Relaxed structures: MgZn5O6

In MgZn5O6, every O atom was replaced by S or Te. Each began in the structure of MgZn5O6, and the atoms and the lattice relaxed within its symmetry.

MgZn5O6 (P3m1), relaxed in r2SCAN (our DFT code):
{"group": "P3m1", "cell": {"a": 3.243, "c": 15.558}, "sites": [["Mg", "1a", 0, 0, 0.4982], ["O", "1a", 0, 0, 0.2944], ["O", "1a", 0, 0, 0.6254], ["O", "1a", 0, 0, 0.9604], ["O", "1c", "2/3", "1/3", 0.1274], ["O", "1c", "2/3", "1/3", 0.4611], ["O", "1c", "2/3", "1/3", 0.7934], ["Zn", "1a", 0, 0, 0.167], ["Zn", "1a", 0, 0, 0.833], ["Zn", "1c", "2/3", "1/3", 0], ["Zn", "1c", "2/3", "1/3", 0.3341], ["Zn", "1c", "2/3", "1/3", 0.6662]]}

MgZn5O6 (P3m1), relaxed in PBEsol+U (VASP):
{"group": "P3m1", "cell": {"a": 3.155, "c": 15.122}, "sites": [["Mg", "1a", 0, 0, 0.4982], ["O", "1a", 0, 0, 0.292], ["O", "1a", 0, 0, 0.6296], ["O", "1a", 0, 0, 0.9613], ["O", "1c", "2/3", "1/3", 0.1266], ["O", "1c", "2/3", "1/3", 0.4567], ["O", "1c", "2/3", "1/3", 0.7959], ["Zn", "1a", 0, 0, 0.1654], ["Zn", "1a", 0, 0, 0.8346], ["Zn", "1c", "2/3", "1/3", 0], ["Zn", "1c", "2/3", "1/3", 0.3308], ["Zn", "1c", "2/3", "1/3", 0.6695]]}

MgZn5S6 (P3m1), relaxed in r2SCAN (our DFT code):
{"group": "P3m1", "cell": {"a": 3.837, "c": 18.901}, "sites": [["Mg", "1a", 0, 0, 0.5009], ["S", "1a", 0, 0, 0.2892], ["S", "1a", 0, 0, 0.6309], ["S", "1a", 0, 0, 0.9603], ["S", "1c", "2/3", "1/3", 0.1248], ["S", "1c", "2/3", "1/3", 0.4533], ["S", "1c", "2/3", "1/3", 0.796], ["Zn", "1a", 0, 0, 0.1655], ["Zn", "1a", 0, 0, 0.8366], ["Zn", "1c", "2/3", "1/3", 0.001], ["Zn", "1c", "2/3", "1/3", 0.3299], ["Zn", "1c", "2/3", "1/3", 0.6723]]}

MgZn5Te6 (P3m1), relaxed in PBEsol+U (VASP):
{"group": "P3m1", "cell": {"a": 4.291, "c": 21.321}, "sites": [["Mg", "1a", 0, 0, 0.5025], ["Te", "1a", 0, 0, 0.2873], ["Te", "1a", 0, 0, 0.6336], ["Te", "1a", 0, 0, 0.9606], ["Te", "1c", "2/3", "1/3", 0.1239], ["Te", "1c", "2/3", "1/3", 0.4498], ["Te", "1c", "2/3", "1/3", 0.7973], ["Zn", "1a", 0, 0, 0.1645], ["Zn", "1a", 0, 0, 0.8378], ["Zn", "1c", "2/3", "1/3", 0.0012], ["Zn", "1c", "2/3", "1/3", 0.3276], ["Zn", "1c", "2/3", "1/3", 0.6746]]}
